Zn2Se3O (Pn-3m)

Zn2Se3O was modelled from ZnO2 (Pa-3) by relaxing it anew from the fluorite structure, then replacing 75% of the O by Se in an ordered pattern.

r2SCAN: meta-GGA DFT (VASP), gave the structure
PBEsol: plane-wave DFT (Quantum ESPRESSO), relaxed for itself
MACE-MPA-0: machine-learned potential, relaxed for itself
mBEEF: meta-GGA DFT (VASP), relaxed for itself

Computing times, on virtual CPUs of a shared Intel Xeon server
Method | k-points | One run
r2SCAN (VASP) | 6×6×6 | not given
PBEsol (Quantum ESPRESSO) | 6×6×6 | 1.9 min on 6 CPUs
revTPSS (VASP) | 6×6×6 | not given
mBEEF (VASP) | 6×6×6 | not given
MACE-MPA-0 | n/a | under 1 s on 1 CPU
One run is the wall time to compute the 12-atom cell from scratch, at fixed geometry with those k-points, plus any analysis of its bands, orbitals and charges, which differs between methods.

A machine-learned potential finds that this structure, once disturbed, distorts and gains at least 572 meV per atom. mBEEF is a meta-GGA that was fitted to molecules, solids and adsorption together. The density of states is a broadened average over interpolated bands, and can be 20% or more from the value at the Fermi level itself.

Property | Method and value
Formation energy (eV/atom) | r2SCAN gives 0.135, PBEsol gives 0.117, MACE-MPA-0 gives 0.063, mBEEF gives 0.240
Volume per atom (Å³) | r2SCAN gives 18.34, PBEsol gives 17.83, MACE-MPA-0 gives 18.53, mBEEF gives 18.29
Density of states within 0.4 eV of E_F (states/eV per atom) | r2SCAN gives 0.65, PBEsol gives 0.65, mBEEF gives 0.66

It has no band gap in r2SCAN, and the states at the Fermi level are mainly O p and Se p. The hybrid HSE06 in the program VASP has no result, as it failed a test of convergence.

At 0 K, MACE-MPA-0 finds it unstable, with imaginary vibration at the zone centre (down to 223i cm⁻¹). In r2SCAN it is unstable against its elements.

The crystal is cubic (Pn-3m). Its primitive cell in POSCAR format:
Zn2Se3O
1.0
0 0 6.0371
0 -6.0371 0
6.0371 0 0
Zn Se O
4 6 2
Direct
0 0 0
0 0.5 0.5
0.5 0 0.5
0.5 0.5 0
0.25 0.75 0.25
0.25 0.25 0.75
0.75 0.75 0.75
0.75 0.25 0.75
0.75 0.75 0.25
0.25 0.25 0.25
0.75 0.25 0.25
0.25 0.75 0.75